Relaxed structures: Sr2ZnWO6

Films of Sr2ZnWO6 with (010) faces were cut to different thicknesses. Each has the bulk's composition, and bare surfaces. The in-plane lattice was held at the bulk's, and all atoms relaxed.

Sr2ZnWO6 (P21/c), relaxed in PBEsol (Quantum ESPRESSO):
{"group": "P2_1/c", "cell": {"a": 5.603, "b": 5.601, "c": 9.678, "beta": 125.31}, "sites": [["O", "4e", 0.2004, 0.0099, 0.7603], ["O", "4e", 0.2633, 0.7117, 0.5306], ["O", "4e", 0.3222, 0.231, 0.5319], ["Sr", "4e", 0.2535, 0.0249, 0.2492], ["W", "2b", 0.5, 0, 0], ["Zn", "2c", 0, 0, 0.5]]}

The (010) surface of Sr2ZnWO6 (P21/c), 5.6 Å film, relaxed in PBEsol (Quantum ESPRESSO):
20
Lattice="5.6025 0 0 -0.008 7.8972 0 0 0 18.3881" pbc="T T F"
O 1.439 -0.001 6.777
O 1.303 3.95 6.785
Sr 0.101 2.049 7.443
Sr 0.095 5.848 7.443
O 4.318 0.001 7.483
Zn 2.758 3.949 7.86
W 2.618 0 8.118
O 2.607 1.86 8.441
O 2.603 6.037 8.441
O 4.54 3.948 8.484
O 5.408 2.088 9.947
O 5.404 5.809 9.947
O 1.735 7.896 9.904
W 5.415 3.949 10.271
Zn 5.563 0.001 10.528
Sr 2.9 1.899 10.945
O 1.513 3.949 10.905
Sr 2.898 5.997 10.945
O 4.108 0.001 11.603
O 4.236 3.948 11.611

The (010) surface of Sr2ZnWO6 (P21/c), 5.6 Å film, relaxed in PBE (CP2K):
20
Lattice="5.6919 -0.001 0 -0.0097 8.0182 0 0 0 18.3881" pbc="T T F"
O 1.457 -0.001 6.747
O 1.309 4.009 6.805
O 4.332 8.016 7.338
Sr 0.066 2.074 7.447
Sr 0.061 5.943 7.444
Zn 2.817 4.009 7.83
W 2.671 0 8.046
O 2.717 1.844 8.399
O 2.709 6.174 8.402
O 4.586 4.009 8.549
O 1.745 0 9.839
O 5.56 2.164 9.987
O 5.558 5.853 9.989
W 5.512 4.008 10.343
Zn 5.668 0 10.558
Sr 2.912 1.933 10.944
Sr 2.907 6.083 10.941
O 1.491 4.008 11.051
O 4.16 0 11.583
O 4.298 4.008 11.641

The (010) surface of Sr2ZnWO6 (P21/c), 8.4 Å film, relaxed in PBEsol (Quantum ESPRESSO):
30
Lattice="5.6025 0 0 -0.008 7.8972 0 0 0 21.1888" pbc="T T F"
O 3.691 7.057 6.6
O 1.296 0.422 6.807
O 1.42 4.292 6.904
Sr 0.15 2.431 7.535
Sr 0.123 6.173 7.54
W 2.828 0.162 7.785
O 3.235 1.968 7.939
Zn 2.85 4.07 8.004
O 4.568 4.353 8.908
O 1.665 7.358 9.126
O 4.206 7.65 9.167
O 1.655 4.17 9.7
O 0.077 2.097 10.102
Sr 2.658 1.893 10.546
Zn 0 0 10.594
W -0.004 3.949 10.594
Sr 2.937 6.004 10.643
O 5.517 5.8 11.087
O 3.94 3.727 11.488
O 1.389 0.247 12.022
O 3.929 0.539 12.063
O 1.027 3.544 12.281
Zn 2.744 3.827 13.184
O 2.36 5.93 13.25
W 2.767 7.735 13.404
Sr 5.472 1.724 13.649
Sr 5.444 5.466 13.654
O 4.175 3.605 14.285
O 4.299 7.475 14.382
O 1.904 0.841 14.589

The (010) surface of Sr2ZnWO6 (P21/c), 8.4 Å film, relaxed in PBE (CP2K):
30
Lattice="5.6919 -0.001 0 -0.0097 8.0182 0 0 0 21.1888" pbc="T T F"
O 3.784 7.178 6.571
O 1.396 0.411 6.747
O 1.458 4.321 6.837
Sr 0.165 2.431 7.481
Sr 0.161 6.244 7.504
W 2.908 0.16 7.741
O 3.301 1.964 7.901
Zn 2.909 4.117 7.946
O 4.639 4.4 8.891
O 1.743 7.482 9.079
O 4.299 7.785 9.14
O 1.641 4.24 9.686
O 0.084 2.16 10.116
Sr 2.704 1.931 10.547
Zn 0 0 10.594
W -0.005 4.009 10.594
Sr 2.978 6.086 10.642
O 5.599 5.857 11.073
O 4.041 3.777 11.503
O 1.383 0.232 12.048
O 3.939 0.535 12.11
O 1.043 3.617 12.298
Zn 2.774 3.9 13.243
O 2.381 6.053 13.288
W 2.774 7.857 13.448
Sr 5.521 1.773 13.684
Sr 5.517 5.586 13.707
O 4.224 3.696 14.351
O 4.286 7.606 14.442
O 1.898 0.839 14.618

The (010) surface of Sr2ZnWO6 (P21/c), 11.2 Å film, relaxed in PBEsol (Quantum ESPRESSO):
40
Lattice="5.6025 0 0 -0.008 7.8972 0 0 0 23.9894" pbc="T T F"
O 3.46 1.094 6.596
O 1.129 7.663 6.848
O 1.27 3.693 6.878
Sr 5.562 1.839 7.49
O 3.291 6.047 7.515
Sr 0.119 5.611 7.612
W 2.751 7.785 7.714
Zn 2.751 4.022 7.873
O 4.351 3.732 8.932
O 4.149 0.371 9.002
O 1.655 0.144 9.306
O 1.468 4.354 9.52
O 5.169 5.961 10.449
Zn 5.51 0.106 10.464
Sr 2.752 2.058 10.515
O 0.182 2.187 10.642
W 5.505 4.075 10.561
Sr 2.695 6.097 10.806
O 3.969 3.897 11.739
O 3.818 0.341 11.888
O 1.013 4.289 12.101
O 1.164 7.846 12.25
Sr 5.5 2.148 13.184
O 2.979 6.136 13.347
W 2.708 0.126 13.428
O 2.372 2.013 13.54
Zn 2.705 4.055 13.526
Sr 5.549 6.006 13.474
O 4.273 0.405 14.47
O 4.453 4.093 14.684
O 1.344 4.32 14.987
O 1.546 7.68 15.057
Zn 5.556 0.074 16.117
W 5.556 3.837 16.275
Sr 2.924 1.662 16.378
O 0.493 2.098 16.475
Sr 2.757 5.787 16.499
O 3.934 3.714 17.141
O 4.067 7.641 17.111
O 0.654 5.043 17.393

The (010) surface of Sr2ZnWO6 (P21/c), 11.2 Å film, relaxed in PBE (CP2K):
40
Lattice="5.6919 -0.001 0 -0.0097 8.0182 0 0 0 23.9894" pbc="T T F"
O 3.507 1.107 6.574
O 1.292 3.751 6.782
O 1.193 7.763 6.777
Sr 5.675 1.858 7.453
Sr 0.1 5.691 7.507
O 3.307 6.165 7.511
W 2.788 7.915 7.673
Zn 2.79 4.066 7.797
O 4.41 3.81 8.905
O 4.217 0.315 8.968
O 1.684 0.234 9.231
O 1.451 4.38 9.485
Zn 5.598 0.106 10.438
Sr 2.792 2.104 10.548
W 5.597 4.13 10.547
O 5.305 6.031 10.456
O 0.128 2.241 10.627
Sr 2.763 6.181 10.745
O 4.052 4 11.73
O 3.874 0.305 11.912
O 1.023 4.314 12.077
O 1.202 8.01 12.259
Sr 5.614 2.172 13.244
W 2.756 0.121 13.443
Sr 5.634 6.113 13.441
O 2.969 6.25 13.362
O 2.464 2.022 13.534
Zn 2.747 4.116 13.551
O 4.302 0.37 14.504
O 4.526 4.243 14.758
O 1.366 4.324 15.022
O 1.56 7.82 15.084
Zn 5.641 0.057 16.193
W 5.639 3.906 16.316
Sr 2.95 1.681 16.482
O 0.466 2.156 16.479
Sr 2.824 5.867 16.537
O 4.044 3.753 17.213
O 4.133 7.759 17.207
O 0.656 5.116 17.416
